Relaxed structures: Ti5VN3

In Ti5VN3, one N atom in 12 (site 4 of 4) was replaced by C, O or S. All runs used one cell of 36 atoms, in which the atoms and the lattice relaxed.

Ti5VN3 (Cmmm), relaxed in SOGGA11 (VASP):
{"group": "Cmmm", "cell": {"a": 7.032, "b": 20.78, "c": 3.022}, "sites": [["N", "2a", 0, 0, 0], ["N", "2c", 0, 0.5, 0.5], ["N", "4i", 0, 0.3355, 0], ["N", "4j", 0, 0.167, 0.5], ["Ti", "4g", 0.2018, 0.5, 0], ["Ti", "4j", 0, 0.0675, 0.5], ["Ti", "4j", 0, 0.2668, 0.5], ["Ti", "8p", 0.2048, 0.165, 0], ["V", "4j", 0, 0.4019, 0.5]]}

Ti5VN3 (Cmmm), relaxed in r2SCAN+D3(BJ) (our DFT code):
{"group": "Cmmm", "cell": {"a": 6.94, "b": 20.466, "c": 2.987}, "sites": [["N", "2a", 0, 0, 0], ["N", "2c", 0, 0.5, 0.5], ["N", "4i", 0, 0.3359, 0], ["N", "4j", 0, 0.1673, 0.5], ["Ti", "4g", 0.2027, 0.5, 0], ["Ti", "4j", 0, 0.0678, 0.5], ["Ti", "4j", 0, 0.2669, 0.5], ["Ti", "8p", 0.2056, 0.1649, 0], ["V", "4j", 0, 0.4022, 0.5]]}

Ti5VN3 (Cmmm), relaxed in HSE06 (our DFT code):
{"group": "Cmmm", "cell": {"a": 6.936, "b": 20.436, "c": 2.981}, "sites": [["N", "2a", 0, 0, 0], ["N", "2c", 0, 0.5, 0.5], ["N", "4i", 0, 0.3356, 0], ["N", "4j", 0, 0.1673, 0.5], ["Ti", "4g", 0.2011, 0.5, 0], ["Ti", "4j", 0, 0.0676, 0.5], ["Ti", "4j", 0, 0.2672, 0.5], ["Ti", "8p", 0.2055, 0.1646, 0], ["V", "4j", 0, 0.4018, 0.5]]}

C substituting for N (site 4 of 4) in Ti5VN3 (Cmmm), 1 in 12, relaxed in r2SCAN (our DFT code):
36
Lattice="0 0 -6.0127 -6.9851 0 0 -3.4926 10.303 0" pbc="T T T"
N -3.493 3.381 -6.004
Ti -9.047 6.911 -6.01
Ti -4.923 6.911 -6.01
Ti -6.985 1.379 -4.51
V -3.493 2.011 -4.51
C -6.985 3.456 -4.51
Ti -3.493 4.803 -4.51
Ti -6.985 5.526 -4.51
N -3.493 6.858 -4.51
V -6.985 8.284 -4.51
Ti -3.493 8.908 -4.51
N -6.985 10.297 -4.51
N 0 0.001 -3.001
Ti -5.548 3.396 -2.985
N -3.493 3.381 -3.015
Ti -1.437 3.396 -2.985
Ti -9.047 6.911 -3.009
N -6.985 6.923 -2.997
Ti -4.923 6.911 -3.009
Ti -8.396 10.299 -3.007
Ti -5.574 10.299 -3.007
N -3.493 0.002 -1.503
Ti -6.985 1.388 -1.503
V -3.493 2.018 -1.503
N -6.985 3.445 -1.503
Ti -3.493 4.803 -1.503
Ti -6.985 5.506 -1.503
N -3.493 6.854 -1.503
V -6.985 8.287 -1.503
Ti -3.493 8.903 -1.503
N 0 0.001 -0.006
Ti -5.548 3.396 -0.021
Ti -1.437 3.396 -0.021
N -6.985 6.923 -0.009
Ti -8.396 10.299 0
Ti -5.574 10.299 0

C substituting for N (site 4 of 4) in Ti5VN3 (Cmmm), 1 in 12, relaxed in PBEsol (our DFT code):
36
Lattice="0 0 -5.9722 -6.9428 0 0 -3.4714 10.2349 0" pbc="T T T"
N -3.471 3.351 -5.966
Ti -8.995 6.862 -5.97
Ti -4.891 6.862 -5.97
Ti -6.943 1.37 -4.479
V -3.471 1.998 -4.479
C -6.943 3.433 -4.479
Ti -3.471 4.766 -4.479
Ti -6.943 5.493 -4.479
N -3.471 6.811 -4.479
V -6.943 8.231 -4.479
Ti -3.471 8.848 -4.479
N -6.943 10.23 -4.479
N 0 0 -2.98
Ti -5.516 3.377 -2.965
N -3.471 3.351 -2.993
Ti -1.427 3.377 -2.965
Ti -8.995 6.862 -2.988
N -6.943 6.886 -2.978
Ti -4.891 6.862 -2.988
Ti -8.347 10.229 -2.986
Ti -5.538 10.229 -2.986
N -3.471 0.001 -1.493
Ti -6.943 1.382 -1.493
V -3.471 2.002 -1.493
N -6.943 3.424 -1.493
Ti -3.471 4.767 -1.493
Ti -6.943 5.473 -1.493
N -3.471 6.808 -1.493
V -6.943 8.233 -1.493
Ti -3.471 8.844 -1.493
N 0 0 -0.006
Ti -5.516 3.377 -0.021
Ti -1.427 3.377 -0.021
N -6.943 6.886 -0.008
Ti -8.347 10.229 0
Ti -5.538 10.229 0

C substituting for N (site 4 of 4) in Ti5VN3 (Cmmm), 1 in 12, relaxed in SOGGA11 (VASP):
36
Lattice="0 0 -6.0603 -7.0461 0 0 -3.523 10.4083 0" pbc="T T T"
N -3.523 3.424 -6.054
Ti -9.13 6.975 -6.058
Ti -4.962 6.975 -6.058
Ti -7.046 1.381 -4.545
V -3.523 2.038 -4.545
C -7.046 3.484 -4.545
Ti -3.523 4.855 -4.545
Ti -7.046 5.585 -4.545
N -3.523 6.933 -4.545
V -7.046 8.366 -4.545
Ti -3.523 9 -4.545
N -7.046 10.404 -4.545
Ti -5.597 3.437 -3.004
N -3.523 3.424 -3.037
Ti -1.449 3.437 -3.004
Ti -9.13 6.975 -3.033
N -7.046 6.988 -3.022
Ti -4.962 6.975 -3.033
Ti -8.466 10.404 -3.03
Ti -5.626 10.404 -3.03
N -3.523 10.407 -3.024
N -3.523 0.001 -1.515
Ti -7.046 1.398 -1.515
V -3.523 2.041 -1.515
N -7.046 3.474 -1.515
Ti -3.523 4.857 -1.515
Ti -7.046 5.56 -1.515
N -3.523 6.931 -1.515
V -7.046 8.368 -1.515
Ti -3.523 8.998 -1.515
Ti -5.597 3.437 -0.026
Ti -1.449 3.437 -0.026
N -7.046 6.988 -0.008
Ti -8.466 10.404 0
Ti -5.626 10.404 0
N -3.523 10.407 -0.006

C substituting for N (site 4 of 4) in Ti5VN3 (Cmmm), 1 in 12, relaxed in r2SCAN+D3(BJ) (our DFT code):
36
Lattice="0 0 -5.9858 -6.9497 0 0 -3.4749 10.2524 0" pbc="T T T"
N -3.475 3.364 -5.977
Ti -9 6.877 -5.983
Ti -4.9 6.877 -5.983
Ti -6.95 1.374 -4.489
V -3.475 1.999 -4.489
C -6.95 3.439 -4.489
Ti -3.475 4.781 -4.489
Ti -6.95 5.497 -4.489
N -3.475 6.824 -4.489
V -6.95 8.245 -4.489
Ti -3.475 8.862 -4.489
N -6.95 10.247 -4.489
N 0 0.001 -2.987
Ti -5.518 3.38 -2.972
N -3.475 3.364 -3.001
Ti -1.431 3.38 -2.972
Ti -9 6.877 -2.996
N -6.95 6.89 -2.984
Ti -4.9 6.877 -2.996
Ti -8.356 10.247 -2.993
Ti -5.543 10.247 -2.993
N -3.475 0.002 -1.496
Ti -6.95 1.384 -1.496
V -3.475 2.005 -1.496
N -6.95 3.429 -1.496
Ti -3.475 4.781 -1.496
Ti -6.95 5.477 -1.496
N -3.475 6.82 -1.496
V -6.95 8.249 -1.496
Ti -3.475 8.857 -1.496
N 0 0.001 -0.006
Ti -5.518 3.38 -0.021
Ti -1.431 3.38 -0.021
N -6.95 6.89 -0.009
Ti -8.356 10.247 0
Ti -5.543 10.247 0

C substituting for N (site 4 of 4) in Ti5VN3 (Cmmm), 1 in 12, relaxed in HSE06 (our DFT code):
36
Lattice="0 0 -5.9684 -6.9494 0 0 -3.4747 10.2454 0" pbc="T T T"
N -3.475 3.367 -5.96
Ti -9.003 6.877 -5.963
Ti -4.896 6.877 -5.963
Ti -6.949 1.369 -4.476
V -3.475 2.006 -4.476
C -6.949 3.438 -4.476
Ti -3.475 4.77 -4.476
Ti -6.949 5.497 -4.476
N -3.475 6.82 -4.476
V -6.949 8.227 -4.476
Ti -3.475 8.864 -4.476
N -6.949 10.235 -4.476
N -6.949 0.003 -2.979
Ti -5.52 3.373 -2.963
N -3.475 3.367 -2.993
Ti -1.43 3.373 -2.963
Ti -9.003 6.877 -2.99
N -6.949 6.878 -2.975
Ti -4.896 6.877 -2.99
Ti -8.343 10.24 -2.984
Ti -5.556 10.24 -2.984
N -3.475 0.003 -1.492
Ti -6.949 1.376 -1.492
V -3.475 2.016 -1.492
N -6.949 3.427 -1.492
Ti -3.475 4.773 -1.492
Ti -6.949 5.48 -1.492
N -3.475 6.815 -1.492
V -6.949 8.232 -1.492
Ti -3.475 8.857 -1.492
N -6.949 0.003 -0.005
Ti -5.52 3.373 -0.021
Ti -1.43 3.373 -0.021
N -6.949 6.878 -0.01
Ti -8.343 10.24 0
Ti -5.556 10.24 0

O substituting for N (site 4 of 4) in Ti5VN3 (Cmmm), 1 in 12, relaxed in r2SCAN (our DFT code):
36
Lattice="0 0 -5.9971 -6.976 0 0 -3.488 10.2813 0" pbc="T T T"
N -6.976 6.908 -5.994
N -3.488 10.278 -5.995
N -3.488 0.004 -4.498
Ti -6.976 1.388 -4.498
V -3.488 2.014 -4.498
O -6.976 3.436 -4.498
Ti -3.488 4.79 -4.498
Ti -6.976 5.496 -4.498
N -3.488 6.841 -4.498
V -6.976 8.274 -4.498
Ti -3.488 8.886 -4.498
Ti -4.902 0.001 -2.999
Ti -2.074 0.001 -2.999
Ti -5.522 3.388 -2.986
N -3.488 3.376 -2.995
Ti -1.454 3.388 -2.986
Ti -9.029 6.89 -2.998
N -6.976 6.908 -3.002
Ti -4.923 6.89 -2.998
N -3.488 10.278 -3.001
Ti -6.976 1.397 -1.499
V -3.488 2.01 -1.499
N -6.976 3.438 -1.499
Ti -3.488 4.794 -1.499
Ti -6.976 5.484 -1.499
N -3.488 6.845 -1.499
V -6.976 8.27 -1.499
Ti -3.488 8.89 -1.499
N -6.976 10.279 -1.499
Ti -4.902 0.001 0.001
Ti -2.074 0.001 0.001
Ti -5.522 3.388 -0.013
N -3.488 3.376 -0.004
Ti -1.454 3.388 -0.013
Ti -9.029 6.89 0
Ti -4.923 6.89 0

O substituting for N (site 4 of 4) in Ti5VN3 (Cmmm), 1 in 12, relaxed in PBEsol (our DFT code):
36
Lattice="0 0 -5.957 -6.9337 0 0 -3.4669 10.2142 0" pbc="T T T"
N -6.934 6.871 -5.954
N -3.467 10.211 -5.954
N -3.467 0.002 -4.468
Ti -6.934 1.379 -4.468
V -3.467 1.999 -4.468
O -6.934 3.415 -4.468
Ti -3.467 4.755 -4.468
Ti -6.934 5.465 -4.468
N -3.467 6.795 -4.468
V -6.934 8.22 -4.468
Ti -3.467 8.827 -4.468
Ti -4.874 0.001 -2.979
Ti -2.06 0.001 -2.979
N -3.467 3.346 -2.977
Ti -5.494 3.369 -2.967
Ti -1.439 3.369 -2.967
Ti -8.978 6.843 -2.978
Ti -4.89 6.843 -2.978
N -6.934 6.871 -2.981
N -3.467 10.211 -2.981
N -3.467 0.002 -1.489
Ti -6.934 1.387 -1.489
V -3.467 1.998 -1.489
N -6.934 3.417 -1.489
Ti -3.467 4.757 -1.489
Ti -6.934 5.455 -1.489
N -3.467 6.798 -1.489
V -6.934 8.218 -1.489
Ti -3.467 8.832 -1.489
Ti -4.874 0.001 0
Ti -2.06 0.001 0
N -3.467 3.346 -0.002
Ti -5.494 3.369 -0.011
Ti -1.439 3.369 -0.011
Ti -8.978 6.843 0
Ti -4.89 6.843 0

O substituting for N (site 4 of 4) in Ti5VN3 (Cmmm), 1 in 12, relaxed in SOGGA11 (VASP):
36
Lattice="0 0 -6.0426 -7.0337 0 0 -3.5169 10.3887 0" pbc="T T T"
N -7.034 6.973 -6.041
N -3.517 10.386 -6.04
N -3.517 0.002 -4.532
Ti -7.034 1.399 -4.532
V -3.517 2.039 -4.532
O -7.034 3.472 -4.532
Ti -3.517 4.842 -4.532
Ti -7.034 5.558 -4.532
N -3.517 6.916 -4.532
V -7.034 8.354 -4.532
Ti -3.517 8.981 -4.532
Ti -4.938 0.001 -3.022
Ti -2.096 0.001 -3.022
Ti -5.573 3.431 -3.007
N -3.517 3.418 -3.019
Ti -1.461 3.431 -3.007
Ti -9.11 6.955 -3.021
N -7.034 6.973 -3.023
Ti -4.958 6.955 -3.021
N -3.517 10.386 -3.024
N -3.517 -0.001 -1.511
Ti -7.034 1.408 -1.511
V -3.517 2.036 -1.511
N -7.034 3.47 -1.511
Ti -3.517 4.846 -1.511
Ti -7.034 5.54 -1.511
N -3.517 6.92 -1.511
V -7.034 8.351 -1.511
Ti -3.517 8.986 -1.511
Ti -4.938 0.001 0
Ti -2.096 0.001 0
Ti -5.573 3.431 -0.014
N -3.517 3.418 -0.003
Ti -1.461 3.431 -0.014
Ti -9.11 6.955 0
Ti -4.958 6.955 0

O substituting for N (site 4 of 4) in Ti5VN3 (Cmmm), 1 in 12, relaxed in r2SCAN+D3(BJ) (our DFT code):
36
Lattice="0 0 -5.9701 -6.941 0 0 -3.4705 10.2303 0" pbc="T T T"
N -6.941 6.874 -5.967
N -3.471 10.227 -5.967
N -3.471 0.004 -4.478
Ti -6.941 1.384 -4.478
V -3.471 2.002 -4.478
O -6.941 3.42 -4.478
Ti -3.471 4.768 -4.478
Ti -6.941 5.467 -4.478
N -3.471 6.806 -4.478
V -6.941 8.235 -4.478
Ti -3.471 8.84 -4.478
Ti -4.88 0.001 -2.986
Ti -2.061 0.001 -2.986
Ti -5.494 3.372 -2.973
N -3.471 3.358 -2.982
Ti -1.447 3.372 -2.973
Ti -8.982 6.856 -2.985
N -6.941 6.874 -2.988
Ti -4.9 6.856 -2.985
N -3.471 10.227 -2.988
N -3.471 -0.001 -1.493
Ti -6.941 1.391 -1.493
V -3.471 1.999 -1.493
N -6.941 3.422 -1.493
Ti -3.471 4.771 -1.493
Ti -6.941 5.456 -1.493
N -3.471 6.81 -1.493
V -6.941 8.231 -1.493
Ti -3.471 8.844 -1.493
Ti -4.88 0.001 0
Ti -2.061 0.001 0
Ti -5.494 3.372 -0.012
N -3.471 3.358 -0.003
Ti -1.447 3.372 -0.012
Ti -8.982 6.856 0
Ti -4.9 6.856 0

O substituting for N (site 4 of 4) in Ti5VN3 (Cmmm), 1 in 12, relaxed in HSE06 (our DFT code):
36
Lattice="0 0 -5.9616 -6.9367 0 0 -3.4683 10.2144 0" pbc="T T T"
Ti -4.866 0 -5.961
Ti -2.07 0 -5.961
N -6.937 6.859 -5.959
N -3.468 10.211 -5.959
N -3.468 0.004 -4.471
Ti -6.937 1.374 -4.471
V -3.468 2.008 -4.471
O -6.937 3.414 -4.471
Ti -3.468 4.756 -4.471
Ti -6.937 5.464 -4.471
N -3.468 6.796 -4.471
V -6.937 8.214 -4.471
Ti -3.468 8.833 -4.471
Ti -4.866 0 -2.982
Ti -2.07 0 -2.982
Ti -5.487 3.357 -2.966
N -3.468 3.36 -2.977
Ti -1.449 3.357 -2.966
Ti -8.977 6.855 -2.98
N -6.937 6.859 -2.984
Ti -4.896 6.855 -2.98
N -3.468 10.211 -2.983
Ti -6.937 1.384 -1.49
V -3.468 2.003 -1.49
N -6.937 3.415 -1.49
Ti -3.468 4.76 -1.49
Ti -6.937 5.45 -1.49
N -3.468 6.8 -1.49
V -6.937 8.21 -1.49
Ti -3.468 8.837 -1.49
N -6.937 10.212 -1.49
Ti -5.487 3.357 -0.015
N -3.468 3.36 -0.004
Ti -1.449 3.357 -0.015
Ti -8.977 6.855 -0.001
Ti -4.896 6.855 -0.001

S substituting for N (site 4 of 4) in Ti5VN3 (Cmmm), 1 in 12, relaxed in r2SCAN (our DFT code):
36
Lattice="0 0 -6.074 -7.0475 0 0 -3.5238 10.3666 0" pbc="T T T"
N -3.524 3.403 -6.057
Ti -9.13 6.97 -6.07
Ti -4.966 6.97 -6.07
Ti -8.472 10.354 -6.069
Ti -5.623 10.354 -6.069
N -3.524 0.002 -4.556
Ti -7.048 1.264 -4.556
V -3.524 2.004 -4.556
S -7.048 3.504 -4.556
Ti -3.524 4.843 -4.556
Ti -7.048 5.73 -4.556
N -3.524 6.901 -4.556
V -7.048 8.37 -4.556
Ti -3.524 8.943 -4.556
N -3.524 3.403 -3.054
Ti -9.13 6.97 -3.041
N -7.048 7.005 -3.001
Ti -4.966 6.97 -3.041
N -3.524 10.337 -3.013
Ti -8.472 10.354 -3.042
Ti -5.623 10.354 -3.042
Ti -5.51 3.385 -2.907
Ti -1.538 3.385 -2.907
N -3.524 0.003 -1.519
Ti -7.048 1.365 -1.519
V -3.524 2.009 -1.519
N -7.048 3.454 -1.519
Ti -3.524 4.851 -1.519
Ti -7.048 5.557 -1.519
N -3.524 6.902 -1.519
V -7.048 8.359 -1.519
Ti -3.524 8.946 -1.519
Ti -5.51 3.385 -0.13
Ti -1.538 3.385 -0.13
N -7.048 7.005 -0.036
N -3.524 10.337 -0.024

S substituting for N (site 4 of 4) in Ti5VN3 (Cmmm), 1 in 12, relaxed in PBEsol (our DFT code):
36
Lattice="0 0 -6.0296 -7.0028 0 0 -3.5014 10.3001 0" pbc="T T T"
N -3.501 3.372 -6.018
Ti -9.075 6.918 -6.027
Ti -4.931 6.918 -6.027
Ti -8.42 10.288 -6.026
Ti -5.586 10.288 -6.026
N -3.501 0.005 -4.522
Ti -7.003 1.258 -4.522
V -3.501 1.996 -4.522
S -7.003 3.482 -4.522
Ti -3.501 4.801 -4.522
Ti -7.003 5.694 -4.522
N -3.501 6.851 -4.522
V -7.003 8.317 -4.522
Ti -3.501 8.884 -4.522
N -3.501 3.372 -3.026
Ti -9.075 6.918 -3.017
Ti -4.931 6.918 -3.017
N -7.003 6.973 -2.982
Ti -8.42 10.288 -3.019
Ti -5.586 10.288 -3.019
N -3.501 10.266 -2.992
Ti -5.481 3.371 -2.889
Ti -1.521 3.371 -2.889
N -3.501 0.003 -1.507
Ti -7.003 1.36 -1.507
V -3.501 1.997 -1.507
N -7.003 3.435 -1.507
Ti -3.501 4.813 -1.507
Ti -7.003 5.525 -1.507
N -3.501 6.855 -1.507
V -7.003 8.306 -1.507
Ti -3.501 8.888 -1.507
Ti -5.481 3.371 -0.126
Ti -1.521 3.371 -0.126
N -7.003 6.973 -0.033
N -3.501 10.266 -0.022

S substituting for N (site 4 of 4) in Ti5VN3 (Cmmm), 1 in 12, relaxed in SOGGA11 (VASP):
36
Lattice="0 0 -6.1194 -7.1092 0 0 -3.5546 10.4825 0" pbc="T T T"
N -3.555 3.448 -6.11
Ti -9.215 7.038 -6.117
Ti -5.003 7.038 -6.117
Ti -8.541 10.467 -6.116
Ti -5.677 10.467 -6.116
N -3.555 0.005 -4.59
Ti -7.109 1.266 -4.59
V -3.555 2.038 -4.59
S -7.109 3.532 -4.59
Ti -3.555 4.897 -4.59
Ti -7.109 5.789 -4.59
N -3.555 6.98 -4.59
V -7.109 8.46 -4.59
Ti -3.555 9.04 -4.59
N -3.555 3.448 -3.069
Ti -9.215 7.038 -3.062
Ti -5.003 7.038 -3.062
Ti -8.541 10.467 -3.063
Ti -5.677 10.467 -3.063
N -7.109 7.079 -3.031
N -3.555 10.449 -3.039
Ti -5.559 3.441 -2.927
Ti -1.551 3.441 -2.927
N -3.555 -0.001 -1.53
Ti -7.109 1.377 -1.53
V -3.555 2.035 -1.53
N -7.109 3.486 -1.53
Ti -3.555 4.911 -1.53
Ti -7.109 5.616 -1.53
N -3.555 6.987 -1.53
V -7.109 8.443 -1.53
Ti -3.555 9.052 -1.53
Ti -5.559 3.441 -0.133
Ti -1.551 3.441 -0.133
N -7.109 7.079 -0.028
N -3.555 10.449 -0.02

S substituting for N (site 4 of 4) in Ti5VN3 (Cmmm), 1 in 12, relaxed in r2SCAN+D3(BJ) (our DFT code):
36
Lattice="0 0 -6.0462 -7.0104 0 0 -3.5052 10.3148 0" pbc="T T T"
N -3.505 3.385 -6.029
Ti -9.08 6.934 -6.042
Ti -4.941 6.934 -6.042
Ti -8.43 10.302 -6.042
Ti -5.591 10.302 -6.042
N -3.505 0.002 -4.535
Ti -7.01 1.26 -4.535
V -3.505 1.994 -4.535
S -7.01 3.487 -4.535
Ti -3.505 4.819 -4.535
Ti -7.01 5.699 -4.535
N -3.505 6.865 -4.535
V -7.01 8.33 -4.535
Ti -3.505 8.897 -4.535
N -3.505 3.385 -3.04
Ti -9.08 6.934 -3.027
Ti -4.941 6.934 -3.027
N -7.01 6.971 -2.987
Ti -8.43 10.302 -3.028
Ti -5.591 10.302 -3.028
N -3.505 10.284 -2.999
Ti -5.482 3.369 -2.896
Ti -1.529 3.369 -2.896
N -3.505 0.004 -1.512
Ti -7.01 1.361 -1.512
V -3.505 1.998 -1.512
N -7.01 3.438 -1.512
Ti -3.505 4.827 -1.512
Ti -7.01 5.526 -1.512
N -3.505 6.866 -1.512
V -7.01 8.32 -1.512
Ti -3.505 8.899 -1.512
Ti -5.482 3.369 -0.127
Ti -1.529 3.369 -0.127
N -7.01 6.971 -0.037
N -3.505 10.284 -0.024

S substituting for N (site 4 of 4) in Ti5VN3 (Cmmm), 1 in 12, relaxed in HSE06 (our DFT code):
36
Lattice="0 0 -6.0538 -6.9958 0 0 -3.4979 10.2927 0" pbc="T T T"
N -3.498 3.393 -6.035
Ti -9.061 6.933 -6.048
Ti -4.931 6.933 -6.048
Ti -8.403 10.291 -6.047
Ti -5.589 10.291 -6.047
N -3.498 0.005 -4.54
Ti -6.996 1.252 -4.54
V -3.498 1.999 -4.54
S -6.996 3.476 -4.54
Ti -3.498 4.809 -4.54
Ti -6.996 5.691 -4.54
N -3.498 6.857 -4.54
V -6.996 8.309 -4.54
Ti -3.498 8.886 -4.54
N -3.498 3.393 -3.046
Ti -9.061 6.933 -3.033
N -6.996 6.948 -2.988
Ti -4.931 6.933 -3.033
Ti -8.403 10.291 -3.034
Ti -5.589 10.291 -3.034
N -3.498 10.263 -3.003
Ti -5.464 3.329 -2.898
Ti -1.531 3.329 -2.898
N -3.498 0.01 -1.513
Ti -6.996 1.344 -1.513
V -3.498 2.011 -1.513
N -6.996 3.42 -1.513
Ti -3.498 4.815 -1.513
Ti -6.996 5.515 -1.513
N -3.498 6.853 -1.513
V -6.996 8.296 -1.513
Ti -3.498 8.887 -1.513
Ti -5.464 3.329 -0.129
Ti -1.531 3.329 -0.129
N -6.996 6.948 -0.039
N -3.498 10.263 -0.024
